Computed properties of NdCuSn3 (I4mm)

NdCuSn3 was built from NdCuGa3 (I4mm) by replacing Ga by Sn.

How was it computed?
We optimised the atoms and lattice with plane-wave PBEsol in VASP, keeping the symmetry. For comparison we relaxed it with the hybrid HSE06 (our DFT code).

Computing times, on virtual CPUs of a shared AMD EPYC server
Method | k-points | One run
PBEsol (VASP) | 9×9×9 | not given
rMS-RPBEl (VASP) | 9×9×9 | not given
r2SCAN (VASP) | 9×9×9 | not given
HSE06 (our DFT code) | 7×7×7 | 3.3 min on 16 CPUs
HSE12 (our DFT code) | 7×7×7 | 7.8 min on 16 CPUs
One run is the wall time to compute the 5-atom cell from scratch, at fixed geometry with those k-points, plus any analysis of its bands, orbitals and charges, which differs between methods.

A machine-learned potential finds that this structure, once disturbed, distorts and gains at least 42 meV per atom. PBEsol: Without U the 4f levels lie too near the Fermi level. HSE06: An open 4f shell can settle in one of several states, which need not be the lowest. HSE06 tends to make a metal's bands too wide and its moments too large, so a GGA is often nearer to measurement. The density of states is a broadened average over interpolated bands, and can be 20% or more from the value at the Fermi level itself. Bulk NdCuSn3 was computed with parallel spins. At its relaxed geometry under PBEsol, one antiparallel start ends about 95 meV per magnetic atom lower, so the moment, gap and stability given are not the ground state's. A review of the runs doubts the density of states and formation energy from PBEsol (VASP), as the run may have ended in a false, metastable or unconverged electronic or spin state.

What does the calculation predict?
Property | PBEsol | HSE06
Formation energy (eV/atom) | −0.347 | n/a
Spin moment per atom (μB) | 0.74 | 0.65
Volume per atom (Å³) | 24.13 | 24.80
Density of states at E_F (states/eV per atom) | 2.01 | 0.39

It has no band gap in PBEsol, and the states at the Fermi level are mainly Nd f. It has none in HSE06 or HSE12 either. In our DFT code, PBEsol gives a density of states at E_F of 1.35 states/eV per atom. With 12×12×12 k-points in place of 9×9×9, PBEsol gives a density of states at E_F of 1.34 states/eV per atom. All-electron WC in the program FLEUR disagrees on the density of states at E_F, giving 3.50 states/eV per atom. r2SCAN in our DFT code has no result, as it didn't converge within the allowed steps.

What is known of its stability?
At 0 K, the machine-learned potential MACE-MPA-0 finds a vibration that is very soft or unstable.

Where are the atoms?
The crystal is tetragonal (I4mm). Its primitive cell in POSCAR format:
NdCuSn3
1.0
0 -4.8323 0
-4.8323 0 0
2.4162 -2.4162 -5.1671
Cu Sn Nd
1 3 1
Direct
0.3549 0.6451 0.2902
0.5956 0.4044 0.8089
0.7667 0.7333 0.4666
0.2667 0.2333 0.4666
0.0225 0.9775 0.9551